Relaxed structures: YSc4

Films of YSc4 with (110) faces were cut to different thicknesses. Each has the bulk's composition, and bare surfaces. Indices refer to the conventional cell of the ordered crystal (I4/m). On the cubic axes of the simpler crystal in which Sc and Y aren't told apart, (110) is of the type {210}. The in-plane lattice was held at the bulk's, and all atoms relaxed.

YSc4 (I4/m), relaxed in PBEsol (our DFT code):
{"group": "I4/m", "cell": {"a": 7.325, "c": 4.65}, "sites": [["Sc", "8h", 0.0969, 0.6978, 0.5], ["Y", "2a", 0, 0, 0]]}

YSc4 (I4/m), relaxed in LDA (SIESTA):
{"group": "I4/m", "cell": {"a": 7.213, "c": 4.581}, "sites": [["Sc", "8h", 0.0969, 0.3024, 0.5], ["Y", "2a", 0, 0, 0]]}

The (110) surface of YSc4 (I4/m), 5.2 Å film, relaxed in r2SCAN (our DFT code):
5
Lattice="4.7629 0 0 -2.3814 5.2815 0 0 0 17.1318" pbc="T T F"
Sc 2.381 3.969 6.512
Sc 0 2.042 7.728
Y 2.381 0 8.566
Sc 2.381 3.24 9.404
Sc 0 1.312 10.62

The (110) surface of YSc4 (I4/m), 5.2 Å film, relaxed in PBEsol (our DFT code):
5
Lattice="4.6507 0 0 -2.3253 5.179 0 0 0 17.1318" pbc="T T F"
Sc 2.325 4 6.589
Sc 0 2.057 7.67
Y 2.325 0 8.566
Sc 2.325 3.122 9.462
Sc 0 1.179 10.543

The (110) surface of YSc4 (I4/m), 5.2 Å film, relaxed in LDA (SIESTA):
5
Lattice="4.5848 0 0 -2.2924 5.0985 0 0 0 17.1318" pbc="T T F"
Sc 2.292 3.944 6.621
Sc 0 2.022 7.675
Y 2.292 0 8.566
Sc 2.292 3.076 9.457
Sc 0 1.154 10.511

The (110) surface of YSc4 (I4/m), 10.4 Å film, relaxed in r2SCAN (our DFT code):
10
Lattice="4.7629 0 0 -2.3814 5.2815 0 0 0 22.3109" pbc="T T F"
Sc 2.381 4.016 6.554
Sc 0 2.128 7.625
Y 0 5.25 8.464
Sc 2.381 3.202 9.566
Sc 0 1.088 10.64
Sc 0 4.194 11.671
Sc 2.381 2.079 12.745
Y 0 0.031 13.847
Sc 0 3.154 14.686
Sc 2.381 1.266 15.757

The (110) surface of YSc4 (I4/m), 10.4 Å film, relaxed in PBEsol (our DFT code):
10
Lattice="4.6507 0 0 -2.3253 5.179 0 0 0 22.3109" pbc="T T F"
Sc 2.325 3.976 6.626
Sc 0 2.08 7.675
Y 0 5.15 8.536
Sc 2.325 3.124 9.609
Sc 0 1.051 10.647
Sc 0 4.128 11.664
Sc 2.325 2.055 12.702
Y 0 0.029 13.775
Sc 0 3.099 14.636
Sc 2.325 1.203 15.685

The (110) surface of YSc4 (I4/m), 10.4 Å film, relaxed in LDA (SIESTA):
10
Lattice="4.5848 0 0 -2.2924 5.0985 0 0 0 22.3109" pbc="T T F"
Sc 2.292 3.918 6.691
Sc 0 2.046 7.726
Y 0 5.078 8.567
Sc 2.292 3.073 9.637
Sc 0 1.032 10.658
Sc 0 4.066 11.653
Sc 2.292 2.026 12.674
Y 0 0.02 13.744
Sc 0 3.053 14.585
Sc 2.292 1.181 15.62

The (110) surface of YSc4 (I4/m), 15.5 Å film, relaxed in r2SCAN (our DFT code):
15
Lattice="4.7629 0 0 -2.3814 5.2815 0 0 0 27.49" pbc="T T F"
Sc 2.381 4.03 6.518
Sc 0 2.147 7.574
Y 0 5.275 8.407
Sc 2.381 3.204 9.529
Sc 0 1.087 10.588
Sc 0 4.202 11.628
Sc 2.381 2.11 12.661
Y 0 0 13.745
Sc 0 3.172 14.829
Sc 2.381 1.08 15.862
Sc 2.381 4.194 16.902
Sc 0 2.078 17.961
Y 2.381 0.007 19.083
Sc 2.381 3.134 19.916
Sc 0 1.251 20.972

The (110) surface of YSc4 (I4/m), 15.5 Å film, relaxed in PBEsol (our DFT code):
15
Lattice="4.6507 0 0 -2.3253 5.179 0 0 0 27.49" pbc="T T F"
Sc 2.325 3.984 6.628
Sc 0 2.086 7.669
Y 0 5.158 8.532
Sc 2.325 3.119 9.61
Sc 0 1.05 10.64
Sc 0 4.118 11.666
Sc 2.325 2.069 12.683
Y 0 0 13.745
Sc 0 3.11 14.807
Sc 2.325 1.061 15.824
Sc 2.325 4.129 16.85
Sc 0 2.06 17.88
Y 2.325 0.021 18.958
Sc 2.325 3.093 19.821
Sc 0 1.196 20.862

The (110) surface of YSc4 (I4/m), 15.5 Å film, relaxed in LDA (SIESTA):
15
Lattice="4.5848 0 0 -2.2924 5.0985 0 0 0 27.49" pbc="T T F"
Sc 2.292 3.923 6.733
Sc 0 2.049 7.764
Y 0 5.083 8.604
Sc 2.292 3.071 9.683
Sc 0 1.034 10.689
Sc 0 4.052 11.697
Sc 2.292 2.037 12.703
Y 0 0 13.745
Sc 0 3.061 14.788
Sc 2.292 1.046 15.793
Sc 2.292 4.064 16.801
Sc 0 2.028 17.807
Y 2.292 0.015 18.886
Sc 2.292 3.05 19.726
Sc 0 1.175 20.757

The (110) surface of YSc4 (I4/m), 20.7 Å film, relaxed in r2SCAN (our DFT code):
20
Lattice="4.7629 0 0 -2.3814 5.2815 0 0 0 32.6691" pbc="T T F"
Sc 2.381 4.035 6.468
Sc 0 2.15 7.524
Y 0 5.277 8.359
Sc 2.381 3.214 9.479
Sc 0 1.101 10.532
Sc 0 4.211 11.585
Sc 2.381 2.128 12.61
Y 0 0.032 13.681
Sc 0 3.19 14.783
Sc 2.381 1.088 15.809
Sc 2.381 4.193 16.86
Sc 0 2.091 17.886
Y 0 5.25 18.988
Sc 2.381 3.153 20.059
Sc 0 1.07 21.084
Sc 0 4.18 22.137
Sc 2.381 2.068 23.19
Y 0 0.004 24.31
Sc 0 3.132 25.145
Sc 2.381 1.246 26.201

The (110) surface of YSc4 (I4/m), 20.7 Å film, relaxed in PBEsol (our DFT code):
20
Lattice="4.6507 0 0 -2.3253 5.179 0 0 0 32.6691" pbc="T T F"
Sc 2.325 3.981 6.629
Sc 0 2.082 7.671
Y 0 5.155 8.532
Sc 2.325 3.12 9.611
Sc 0 1.052 10.637
Sc 0 4.119 11.669
Sc 2.325 2.072 12.684
Y 0 0.011 13.736
Sc 0 3.113 14.808
Sc 2.325 1.063 15.817
Sc 2.325 4.116 16.852
Sc 0 2.066 17.861
Y 0 5.168 18.933
Sc 2.325 3.107 19.986
Sc 0 1.06 21
Sc 0 4.127 22.032
Sc 2.325 2.059 23.058
Y 0 0.024 24.137
Sc 0 3.097 24.998
Sc 2.325 1.198 26.04

The (110) surface of YSc4 (I4/m), 20.7 Å film, relaxed in LDA (SIESTA):
20
Lattice="4.5848 0 0 -2.2924 5.0985 0 0 0 32.6691" pbc="T T F"
Sc 2.292 3.92 6.773
Sc 0 2.046 7.805
Y 0 5.08 8.644
Sc 2.292 3.07 9.723
Sc 0 1.034 10.727
Sc 0 4.053 11.739
Sc 2.292 2.038 12.743
Y 0 0.007 13.778
Sc 0 3.062 14.834
Sc 2.292 1.049 15.825
Sc 2.292 4.049 16.844
Sc 0 2.036 17.835
Y 0 5.092 18.892
Sc 2.292 3.061 19.926
Sc 0 1.045 20.93
Sc 0 4.065 21.942
Sc 2.292 2.028 22.946
Y 0 0.019 24.025
Sc 0 3.053 24.864
Sc 2.292 1.178 25.896
